Relaxed structures: In5NP4

In In5NP4, one P atom in 16 was replaced by Si, Ge or As. All runs used one cell of 40 atoms, in which the atoms and the lattice relaxed.

In5NP4 (I-4), relaxed in r2SCAN+rVV10:
{"group": "I-4", "cell": {"a": 8.996, "c": 5.702}, "sites": [["In", "2a", 0, 0, 0], ["In", "8g", 0.0888, 0.6808, 0.5336], ["N", "2d", 0, 0.5, 0.75], ["P", "8g", 0.1019, 0.2084, 0.2507]]}

Si substituting for P in In5NP4 (I-4), 1 in 16, relaxed in r2SCAN:
40
Lattice="-0.0237 -9.0223 -5.7417 9.0357 0.02 5.7476 -9.032 -0.0238 5.7418" pbc="T T T"
In 2.862 -8.197 -3.066
In -0.81 -6.153 -2.676
P -1.897 -8.108 -1.432
P 3.588 -6.387 -1.416
N -0.037 -4.531 -1.399
In 1.617 -5.319 -0.176
In -1.673 -3.724 -0.177
In -0.008 -0.006 0.005
In -3.748 -7.395 0.18
In 5.318 -7.371 0.203
N -4.54 -9.026 1.433
N 4.52 -8.997 1.437
P -8.13 -7.164 1.42
P 0.901 -7.154 1.441
P -2.679 -5.444 1.44
P 6.399 -5.411 1.439
P 2.628 -3.588 1.432
P -0.935 -1.887 1.436
In 2.869 -8.236 2.676
In -2.885 -0.808 2.692
In -4.535 -4.497 2.916
In 4.505 -4.51 2.876
In -0.829 -6.151 3.051
In 0.793 -2.875 3.059
P -1.897 -8.111 4.299
P 3.568 -6.397 4.296
N -0.039 -4.517 4.273
P -3.583 -2.63 4.342
P 5.442 -2.612 4.281
P -7.157 -0.94 4.305
P 1.895 -0.912 4.288
In 1.605 -5.283 5.533
In -1.621 -3.71 5.569
In 0.017 -0.011 5.738
In -5.328 -1.639 5.942
In 3.741 -1.623 5.941
Si 2.624 -3.581 7.159
P -0.892 -1.88 7.193
In -2.875 -0.801 8.406
In 0.803 -2.929 8.846

Si substituting for P in In5NP4 (I-4), 1 in 16, relaxed in PBEsol:
40
Lattice="-0.0191 -8.9828 -5.7148 8.9931 0.0158 5.7199 -8.9892 -0.0185 5.7138" pbc="T T T"
In 2.85 -8.161 -3.053
In -0.803 -6.125 -2.663
P -1.885 -8.073 -1.426
P 3.575 -6.362 -1.408
N -0.034 -4.509 -1.393
In 1.613 -5.295 -0.179
In -1.664 -3.707 -0.178
In -0.007 -0.006 0.006
In -3.726 -7.36 0.179
In 5.298 -7.339 0.202
N -4.516 -8.983 1.425
N 4.505 -8.96 1.429
P -8.089 -7.124 1.414
P 0.904 -7.122 1.434
P -2.659 -5.42 1.433
P 6.372 -5.388 1.432
P 2.616 -3.574 1.424
P -0.929 -1.88 1.431
In 2.861 -8.203 2.66
In -2.869 -0.805 2.679
In -4.511 -4.478 2.895
In 4.485 -4.492 2.863
In -0.82 -6.125 3.036
In 0.793 -2.862 3.046
P -1.885 -8.075 4.277
P 3.553 -6.373 4.277
N -0.036 -4.497 4.253
P -3.567 -2.618 4.321
P 5.415 -2.602 4.263
P -7.123 -0.931 4.283
P 1.89 -0.908 4.268
In 1.601 -5.263 5.503
In -1.611 -3.69 5.541
In 0.017 -0.01 5.71
In -5.303 -1.629 5.913
In 3.723 -1.615 5.915
Si 2.612 -3.568 7.124
P -0.89 -1.87 7.162
In -2.864 -0.795 8.364
In 0.8 -2.911 8.801

Si substituting for P in In5NP4 (I-4), 1 in 16, relaxed in r2SCAN+rVV10:
40
Lattice="-0.0249 -8.9898 -5.7218 9.0043 0.021 5.7279 -9.0008 -0.0252 5.7224" pbc="T T T"
In 2.852 -8.167 -3.057
In -0.807 -6.132 -2.665
P -1.893 -8.08 -1.427
P 3.574 -6.365 -1.409
N -0.038 -4.516 -1.392
In 1.611 -5.3 -0.176
In -1.67 -3.712 -0.177
In -0.008 -0.007 0.005
In -3.738 -7.369 0.181
In 5.298 -7.343 0.204
N -4.525 -8.995 1.428
N 4.503 -8.964 1.432
P -8.103 -7.138 1.415
P 0.895 -7.127 1.437
P -2.673 -5.424 1.436
P 6.378 -5.39 1.434
P 2.617 -3.576 1.427
P -0.932 -1.882 1.432
In 2.857 -8.208 2.664
In -2.875 -0.805 2.681
In -4.521 -4.479 2.91
In 4.489 -4.494 2.867
In -0.829 -6.129 3.042
In 0.79 -2.865 3.051
P -1.893 -8.083 4.285
P 3.554 -6.377 4.281
N -0.04 -4.501 4.258
P -3.57 -2.619 4.33
P 5.423 -2.6 4.265
P -7.131 -0.939 4.29
P 1.892 -0.908 4.272
In 1.598 -5.264 5.51
In -1.614 -3.697 5.55
In 0.017 -0.011 5.717
In -5.31 -1.634 5.925
In 3.73 -1.616 5.921
Si 2.613 -3.568 7.133
P -0.885 -1.876 7.17
In -2.863 -0.798 8.375
In 0.8 -2.921 8.821

Ge substituting for P in In5NP4 (I-4), 1 in 16, relaxed in r2SCAN:
40
Lattice="-0.0342 -9.0199 -5.7463 9.0478 0.0304 5.7523 -9.0449 -0.035 5.7477" pbc="T T T"
In 2.858 -8.191 -3.069
In -0.82 -6.153 -2.676
P -1.908 -8.107 -1.429
P 3.581 -6.382 -1.414
N -0.05 -4.537 -1.388
In 1.611 -5.318 -0.169
In -1.687 -3.729 -0.168
In -0.009 -0.008 0.005
In -3.766 -7.401 0.18
In 5.32 -7.357 0.203
N -4.556 -9.03 1.435
N 4.52 -8.985 1.437
P -8.151 -7.176 1.424
P 0.891 -7.153 1.444
P -2.705 -5.446 1.442
P 6.404 -5.4 1.44
P 2.627 -3.584 1.434
P -0.94 -1.888 1.437
In 2.863 -8.233 2.674
In -2.886 -0.807 2.696
In 4.505 -4.504 2.877
In -0.849 -6.153 3.047
In -4.532 -4.496 2.952
In 0.79 -2.875 3.06
P -1.91 -8.112 4.303
P 3.566 -6.394 4.295
N -0.054 -4.519 4.267
P 5.457 -2.606 4.272
P -7.165 -0.949 4.31
P 1.898 -0.911 4.288
P -3.583 -2.622 4.357
In 1.582 -5.303 5.515
In -1.622 -3.71 5.579
In 0.022 -0.01 5.742
In 3.769 -1.603 5.925
In -5.339 -1.645 5.953
Ge 2.615 -3.577 7.155
P -0.884 -1.88 7.199
In -2.873 -0.803 8.408
In 0.782 -2.929 8.882

Ge substituting for P in In5NP4 (I-4), 1 in 16, relaxed in PBEsol:
40
Lattice="-0.0288 -8.9811 -5.7233 9.0009 0.0254 5.7288 -8.9972 -0.0286 5.7229" pbc="T T T"
In 2.846 -8.156 -3.059
In -0.811 -6.125 -2.663
P -1.894 -8.072 -1.425
P 3.568 -6.36 -1.406
N -0.046 -4.515 -1.382
In 1.607 -5.296 -0.172
In -1.677 -3.711 -0.168
In -0.009 -0.006 0.007
In -3.741 -7.365 0.178
In 5.299 -7.327 0.204
N -4.528 -8.986 1.427
N 4.505 -8.949 1.431
P -8.105 -7.134 1.418
P 0.893 -7.122 1.438
P -2.685 -5.421 1.435
P 6.376 -5.378 1.435
P 2.614 -3.571 1.426
P -0.933 -1.881 1.433
In 2.854 -8.201 2.659
In -2.87 -0.804 2.684
In -4.507 -4.478 2.934
In 4.484 -4.487 2.864
In -0.84 -6.127 3.032
In 0.789 -2.862 3.049
N -0.051 -4.499 4.247
P -1.896 -8.077 4.284
P 3.551 -6.372 4.276
P -3.564 -2.609 4.339
P 5.427 -2.597 4.256
P -7.127 -0.936 4.293
P 1.892 -0.907 4.27
In 1.579 -5.285 5.485
In -1.61 -3.691 5.555
In 0.022 -0.01 5.717
In -5.311 -1.633 5.928
In 3.749 -1.593 5.902
Ge 2.602 -3.565 7.122
P -0.878 -1.872 7.172
In -2.858 -0.796 8.369
In 0.781 -2.909 8.845

Ge substituting for P in In5NP4 (I-4), 1 in 16, relaxed in r2SCAN+rVV10:
40
Lattice="-0.0338 -8.988 -5.7268 9.0141 0.0299 5.733 -9.0111 -0.0348 5.7283" pbc="T T T"
In 2.849 -8.162 -3.061
In -0.815 -6.132 -2.665
P -1.902 -8.079 -1.425
P 3.568 -6.361 -1.407
N -0.05 -4.521 -1.382
In 1.605 -5.3 -0.169
In -1.682 -3.717 -0.168
In -0.009 -0.009 0.005
In -3.753 -7.374 0.18
In 5.3 -7.331 0.205
N -4.538 -8.997 1.43
N 4.504 -8.954 1.432
P -8.12 -7.148 1.419
P 0.887 -7.127 1.441
P -2.696 -5.426 1.438
P 6.382 -5.38 1.436
P 2.615 -3.572 1.428
P -0.936 -1.883 1.433
In 2.851 -8.207 2.662
In -2.876 -0.803 2.685
In -4.518 -4.479 2.944
In 4.488 -4.489 2.867
In -0.847 -6.131 3.038
In 0.787 -2.864 3.053
P -1.904 -8.084 4.288
P 3.552 -6.375 4.279
N -0.054 -4.503 4.252
P -3.569 -2.61 4.345
P 5.436 -2.596 4.257
P -7.137 -0.945 4.296
P 1.894 -0.907 4.272
In 1.577 -5.286 5.493
In -1.615 -3.697 5.56
In 0.022 -0.01 5.721
In -5.319 -1.639 5.936
In 3.755 -1.598 5.906
Ge 2.604 -3.565 7.129
P -0.877 -1.876 7.176
In -2.861 -0.8 8.376
In 0.781 -2.919 8.856

As substituting for P in In5NP4 (I-4), 1 in 16, relaxed in r2SCAN:
40
Lattice="-0.0034 -9.04 -5.7311 9.0439 0.0031 5.7317 -9.0434 -0.0033 5.7309" pbc="T T T"
In 2.881 -8.228 -3.064
In -0.809 -6.149 -2.67
P -1.883 -8.119 -1.436
P 3.597 -6.412 -1.415
N -0.016 -4.522 -1.414
In 1.631 -5.322 -0.187
In -1.651 -3.722 -0.176
In 0.003 -9.038 -0.004
In -0.008 -0.003 0.009
In -3.724 -7.411 0.183
In 5.335 -7.393 0.197
N -4.53 -9.038 1.429
N 4.534 -9.028 1.433
P -8.135 -7.163 1.437
P 0.926 -7.162 1.434
P -2.641 -5.458 1.43
P 6.408 -5.429 1.433
P 2.637 -3.598 1.429
P -0.926 -1.888 1.44
In 2.888 -8.245 2.668
In -2.885 -0.806 2.679
In -4.485 -4.542 2.908
In 4.518 -4.516 2.864
In -0.807 -6.167 3.045
In 0.803 -2.888 3.054
P -1.886 -8.122 4.296
P 3.602 -6.411 4.286
N -0.013 -4.527 4.282
P -3.589 -2.633 4.316
P 5.452 -2.633 4.288
P -7.165 -0.914 4.306
P 1.882 -0.914 4.281
In 1.613 -5.365 5.502
In -1.623 -3.713 5.547
In -5.329 -1.636 5.923
In 3.743 -1.593 5.89
As 2.637 -3.6 7.158
P -0.922 -1.871 7.168
In -2.888 -0.797 8.397
In 0.765 -2.868 8.825

As substituting for P in In5NP4 (I-4), 1 in 16, relaxed in PBEsol:
40
Lattice="-0.0039 -8.9968 -5.7081 9.0016 0.0034 5.7088 -9.001 -0.0037 5.7078" pbc="T T T"
In 2.866 -8.188 -3.053
In -0.806 -6.12 -2.658
P -1.876 -8.081 -1.431
P 3.58 -6.384 -1.408
N -0.017 -4.501 -1.407
In 1.623 -5.297 -0.188
In -1.645 -3.704 -0.175
In 0.003 -8.994 -0.004
In -0.008 -0.002 0.01
In -3.707 -7.376 0.183
In 5.311 -7.356 0.198
N -4.51 -8.995 1.423
N 4.514 -8.984 1.427
P -8.099 -7.127 1.433
P 0.921 -7.126 1.429
P -2.629 -5.432 1.423
P 6.379 -5.401 1.426
P 2.623 -3.581 1.422
P -0.921 -1.881 1.435
In 2.875 -8.206 2.655
In -2.87 -0.802 2.667
In -4.463 -4.521 2.899
In 4.496 -4.495 2.852
In -0.805 -6.139 3.033
In 0.8 -2.874 3.043
P -1.879 -8.084 4.278
P 3.586 -6.383 4.269
N -0.014 -4.505 4.263
P -3.572 -2.618 4.301
P 5.426 -2.619 4.27
P -7.129 -0.908 4.287
P 1.875 -0.909 4.262
In 1.604 -5.342 5.476
In -1.615 -3.695 5.524
In -5.305 -1.629 5.901
In 3.727 -1.584 5.866
As 2.622 -3.584 7.128
P -0.916 -1.863 7.14
In -2.874 -0.794 8.361
In 0.759 -2.854 8.794

As substituting for P in In5NP4 (I-4), 1 in 16, relaxed in r2SCAN+rVV10:
40
Lattice="-0.0035 -9.008 -5.7115 9.0121 0.0031 5.7121 -9.0116 -0.0034 5.7113" pbc="T T T"
In 2.87 -8.199 -3.056
In -0.806 -6.127 -2.659
P -1.878 -8.09 -1.432
P 3.584 -6.392 -1.409
N -0.016 -4.506 -1.409
In 1.625 -5.303 -0.189
In -1.646 -3.71 -0.177
In 0.003 -9.006 -0.005
In -0.008 -0.003 0.01
In -3.712 -7.385 0.184
In 5.316 -7.367 0.199
N -4.514 -9.006 1.424
N 4.518 -8.996 1.428
P -8.107 -7.136 1.433
P 0.922 -7.135 1.43
P -2.631 -5.438 1.424
P 6.387 -5.409 1.427
P 2.626 -3.586 1.423
P -0.923 -1.883 1.436
In 2.878 -8.217 2.657
In -2.875 -0.803 2.668
In -4.47 -4.525 2.899
In 4.502 -4.5 2.854
In -0.804 -6.145 3.036
In 0.8 -2.878 3.046
P -1.881 -8.094 4.281
P 3.59 -6.39 4.272
N -0.013 -4.511 4.267
P -3.577 -2.622 4.302
P 5.433 -2.622 4.273
P -7.138 -0.91 4.29
P 1.877 -0.911 4.265
In 1.607 -5.346 5.481
In -1.617 -3.7 5.526
In -5.31 -1.631 5.905
In 3.73 -1.587 5.871
As 2.626 -3.588 7.133
P -0.918 -1.865 7.144
In -2.877 -0.794 8.366
In 0.761 -2.858 8.798
